Crystal record: MoTi5ZrN7 (R3m)

This crystal was derived from CrTi5HfN7 (R3m; itself made from TiN by substitution) by replacing Hf by Zr, then replacing Cr by Mo.

Method
We optimised the atoms and lattice with plane-wave PBEsol in our DFT code, keeping the symmetry. For comparison we relaxed it with the machine-learned potential SevenNet-l3i5.

Computing times, on virtual CPUs of a shared AMD EPYC server
Method | k-points | One run
PBEsol (our DFT code) | 12×12×12 | 1.7 min on 2 CPUs
r2SCAN (VASP) | 12×12×12 | not given
r2SCAN-L (VASP) | 12×12×12 | not given
SevenNet-l3i5 | n/a | under 1 s on 1 CPU
PBEsol+DMFT (w2dynamics) | 12×12×12 | not given
One run is the wall time to compute the 14-atom cell from scratch, at fixed geometry with those k-points, plus any analysis of its bands, orbitals and charges, which differs between methods. DMFT's k-points and times are for primitive cells, which can have fewer atoms, and one run covers its bands and all the iterations of its loop.

A machine-learned potential finds that this structure, once disturbed, distorts and gains at least 9 meV per atom. The density of states is a broadened average over interpolated bands, and can be 20% or more from the value at the Fermi level itself.

Structure
data_MoTi5ZrN7
_symmetry_space_group_name_H-M 'R3m'
_symmetry_Int_Tables_number 160
_cell_length_a 3.011
_cell_length_b 3.011
_cell_length_c 51.966
_cell_angle_alpha 90
_cell_angle_beta 90
_cell_angle_gamma 120
loop_
_atom_site_label
_atom_site_fract_x
_atom_site_fract_y
_atom_site_fract_z
N1 0 0 0.6425
N2 0 0 0.9296
N3 0 0 0.2167
N4 0 0 0.5039
N5 0 0 0.7837
N6 0 0 0.0677
N7 0 0 0.3557
Ti1 0 0 0.999
Ti2 0 0 0.286
Ti3 0 0 0.5732
Ti4 0 0 0.8599
Ti5 0 0 0.7119
Mo1 0 0 0.4261
Zr1 0 0 0.1441

Stability
At 0 K, SevenNet-l3i5 finds it unstable, with imaginary vibration in a supercell of 56 atoms (down to 35i cm⁻¹).

Properties
Property | Method and value
Formation energy (eV/atom) | PBEsol gives −1.673, SevenNet-l3i5 gives −1.506
Volume per atom (Å³) | PBEsol gives 9.71, SevenNet-l3i5 gives 10.13
Bulk modulus (GPa) | SevenNet-l3i5 gives 282
Density of states within 0.4 eV of E_F (states/eV per atom) | PBEsol gives 0.43

It has no band gap in PBEsol. Dynamical mean-field theory (PBEsol+DMFT in w2dynamics; U = 3.7 eV and J = 0.53 eV on Mo d; U = 4.6 eV and J = 0.57 eV on Ti d; a static U of 6 eV on N p) describes the paramagnet at 600 K. Such results depend on U and J, and some true Mott insulators stay metals. The paramagnet is a Fermi liquid. It has a mass enhancement of 1.2 and no large unscreened d moment.